Relaxed structures: Ca2ScMoO6

In Ca2ScMoO6, one Mo atom in 4 was replaced by V or Ta. All runs used one cell of 40 atoms, in which the atoms and the lattice relaxed.

Ca2ScMoO6 (C2/m), spin-polarized, relaxed in r2SCAN:
{"group": "C2/m", "cell": {"a": 9.523, "b": 5.608, "c": 5.571, "beta": 125.43}, "sites": [["Ca", "4i", 0.2487, 0, 0.7258], ["Mo", "2d", 0, 0.5, 0.5], ["O", "4i", 0.2368, 0.5, 0.8389], ["O", "8j", 0.0572, 0.2544, 0.3134], ["Sc", "2a", 0, 0, 0]]}

V substituting for Mo in Ca2ScMoO6 (C2/m), 1 in 4, spin-polarized, relaxed in r2SCAN:
{"group": "C2/m", "cell": {"a": 11.093, "b": 11.132, "c": 9.489, "beta": 125.25}, "sites": [["Ca", "4i", 0.1112, 0, 0.2554], ["Ca", "4i", 0.1252, 0.5, 0.2548], ["Ca", "8j", 0.1115, 0.2393, 0.7419], ["Mo", "2d", 0, 0.5, 0.5], ["Mo", "4g", 0, 0.2512, 0], ["O", "4i", 0.1615, 0, 0.7377], ["O", "4i", 0.1735, 0.5, 0.7375], ["O", "8j", 0.0898, 0.3787, 0.4423], ["O", "8j", 0.0918, 0.1284, 0.9439], ["O", "8j", 0.0921, 0.3726, 0.9431], ["O", "8j", 0.0986, 0.1226, 0.4521], ["O", "8j", 0.1687, 0.2513, 0.2374], ["Sc", "4f", 0.25, 0.25, 0.5], ["Sc", "4i", 0.2492, 0.5, 0.9957], ["V", "2c", 0, 0, 0.5]]}

V substituting for Mo in Ca2ScMoO6 (C2/m), 1 in 4, spin-polarized, relaxed in PBEsol (doubtful):
{"group": "C2/m", "cell": {"a": 11.03, "b": 11.065, "c": 9.444, "beta": 125.09}, "sites": [["Ca", "4i", 0.1112, 0, 0.255], ["Ca", "4i", 0.1251, 0.5, 0.2558], ["Ca", "8j", 0.1115, 0.2395, 0.7417], ["Mo", "2d", 0, 0.5, 0.5], ["Mo", "4g", 0, 0.2508, 0], ["O", "4i", 0.1643, 0, 0.7411], ["O", "4i", 0.1727, 0.5, 0.7362], ["O", "8j", 0.09, 0.3775, 0.4408], ["O", "8j", 0.0912, 0.3721, 0.9421], ["O", "8j", 0.092, 0.1281, 0.9442], ["O", "8j", 0.0973, 0.1212, 0.4527], ["O", "8j", 0.1697, 0.2494, 0.2387], ["Sc", "4f", 0.25, 0.25, 0.5], ["Sc", "4i", 0.2492, 0.5, 0.9974], ["V", "2c", 0, 0, 0.5]]}

Ta substituting for Mo in Ca2ScMoO6 (C2/m), 1 in 4, spin-polarized, relaxed in r2SCAN:
{"group": "C2/m", "cell": {"a": 11.152, "b": 11.233, "c": 9.553, "beta": 125.49}, "sites": [["Ca", "4i", 0.1109, 0.5, 0.2482], ["Ca", "4i", 0.113, 0, 0.2451], ["Ca", "8j", 0.1137, 0.2518, 0.7513], ["Mo", "2d", 0, 0.5, 0.5], ["Mo", "4g", 0, 0.2496, 0], ["O", "4i", 0.1672, 0.5, 0.7356], ["O", "4i", 0.1764, 0, 0.7415], ["O", "8j", 0.0907, 0.1227, 0.4394], ["O", "8j", 0.0924, 0.3722, 0.9414], ["O", "8j", 0.0945, 0.3765, 0.4428], ["O", "8j", 0.0945, 0.1269, 0.9441], ["O", "8j", 0.1687, 0.2483, 0.2356], ["Sc", "4f", 0.25, 0.25, 0.5], ["Sc", "4i", 0.25, 0, 0.9964], ["Ta", "2c", 0, 0, 0.5]]}

Ta substituting for Mo in Ca2ScMoO6 (C2/m), 1 in 4, spin-polarized, relaxed in PBEsol:
{"group": "C2/m", "cell": {"a": 11.083, "b": 11.145, "c": 9.507, "beta": 125.18}, "sites": [["Ca", "4i", 0.1112, 0.5, 0.2478], ["Ca", "4i", 0.1152, 0, 0.2469], ["Ca", "8j", 0.1141, 0.2523, 0.7505], ["Mo", "2d", 0, 0.5, 0.5], ["Mo", "4g", 0, 0.2495, 0], ["O", "4i", 0.1694, 0.5, 0.7406], ["O", "4i", 0.1768, 0, 0.7417], ["O", "8j", 0.0899, 0.1234, 0.4374], ["O", "8j", 0.0923, 0.3719, 0.9431], ["O", "8j", 0.093, 0.1273, 0.9441], ["O", "8j", 0.0938, 0.3775, 0.4438], ["O", "8j", 0.1705, 0.2496, 0.2385], ["Sc", "4f", 0.25, 0.25, 0.5], ["Sc", "4i", 0.2498, 0, 0.9979], ["Ta", "2c", 0, 0, 0.5]]}
